Relaxed structures: In2GaAlP4

Superlattices of In2GaAlP4 and In2GaAlAs4 were built with (010) interfaces. Each has n planes of P and then n of As, and n was varied. Indices refer to the conventional cell of the ordered crystal (Pmm2). On the tetragonal axes of the simpler crystal in which Al and Ga aren't told apart, (010) is of the type {100}. Each stands free: its atoms and lattice relaxed, so the two kinds of layer share one in-plane lattice. The two pure crystals are given unstrained, in the same structure.

In2GaAlAs2P2 (Pm), 2 + 2 superlattice, relaxed in PBEsol (Quantum ESPRESSO):
{"group": "Pm", "cell": {"a": 5.772, "b": 4.074, "c": 8.152, "beta": 90.02}, "sites": [["Al", "1a", 0.0085, 0, 0.9932], ["As", "1a", 0.7714, 0, 0.2468], ["As", "1b", 0.2302, 0.5, 0.5038], ["Ga", "1a", 0.9915, 0, 0.5075], ["In", "1b", 0.4913, 0.5, 0.2434], ["In", "1b", 0.5086, 0.5, 0.756], ["P", "1a", 0.7705, 0, 0.7539], ["P", "1b", 0.2281, 0.5, 0.9953]]}

In2GaAlAs2P2 (Pm), 4 + 4 superlattice, relaxed in PBEsol (Quantum ESPRESSO):
{"group": "Pm", "cell": {"a": 5.773, "b": 4.074, "c": 16.308, "beta": 90.01}, "sites": [["Al", "1a", 0.0078, 0, 0.0075], ["Al", "1a", 0.9932, 0, 0.4922], ["As", "1a", 0.7703, 0, 0.622], ["As", "1a", 0.7707, 0, 0.881], ["As", "1b", 0.2286, 0.5, 0.7526], ["As", "1b", 0.2296, 0.5, 0.494], ["Ga", "1a", 0.0061, 0, 0.2484], ["Ga", "1a", 0.9925, 0, 0.7514], ["In", "1b", 0.4917, 0.5, 0.8822], ["In", "1b", 0.4927, 0.5, 0.6236], ["In", "1b", 0.507, 0.5, 0.1267], ["In", "1b", 0.508, 0.5, 0.368], ["P", "1a", 0.771, 0, 0.3689], ["P", "1a", 0.7718, 0, 0.1277], ["P", "1b", 0.2284, 0.5, 0.0063], ["P", "1b", 0.2306, 0.5, 0.2477]]}
